Relaxed structures: Mn2PtNi6

In Mn2PtNi6, every Pt atom was replaced by Fe or Pd. Each began in the structure of Mn2PtNi6, and the atoms and the lattice relaxed within its symmetry.

Mn2PtNi6 (C2/m), spin-polarized, relaxed in r2SCAN (VASP):
{"group": "C2/m", "cell": {"a": 8.067, "b": 3.646, "c": 7.639, "beta": 108.5}, "sites": [["Mn", "4i", 0.1745, 0.5, 0.2318], ["Ni", "4i", 0.0035, 0, 0.3441], ["Ni", "4i", 0.16, 0.5, 0.5529], ["Ni", "4i", 0.1638, 0.5, 0.8825], ["Pt", "2a", 0, 0, 0]]}

Mn2FeNi6 (C2/m), spin-polarized, relaxed in PBEsol (VASP):
{"group": "C2/m", "cell": {"a": 7.859, "b": 3.497, "c": 7.428, "beta": 108.69}, "sites": [["Fe", "2a", 0, 0, 0], ["Mn", "4i", 0.169, 0.5, 0.2238], ["Ni", "4i", 0.0003, 0, 0.3335], ["Ni", "4i", 0.1645, 0.5, 0.5546], ["Ni", "4i", 0.1658, 0.5, 0.889]]}

Mn2PdNi6 (C2/m), spin-polarized, relaxed in PBEsol (VASP):
{"group": "C2/m", "cell": {"a": 7.952, "b": 3.572, "c": 7.544, "beta": 108.15}, "sites": [["Mn", "4i", 0.1754, 0.5, 0.2303], ["Ni", "4i", 0.0032, 0, 0.3425], ["Ni", "4i", 0.1625, 0.5, 0.5521], ["Ni", "4i", 0.164, 0.5, 0.8806], ["Pd", "2a", 0, 0, 0]]}
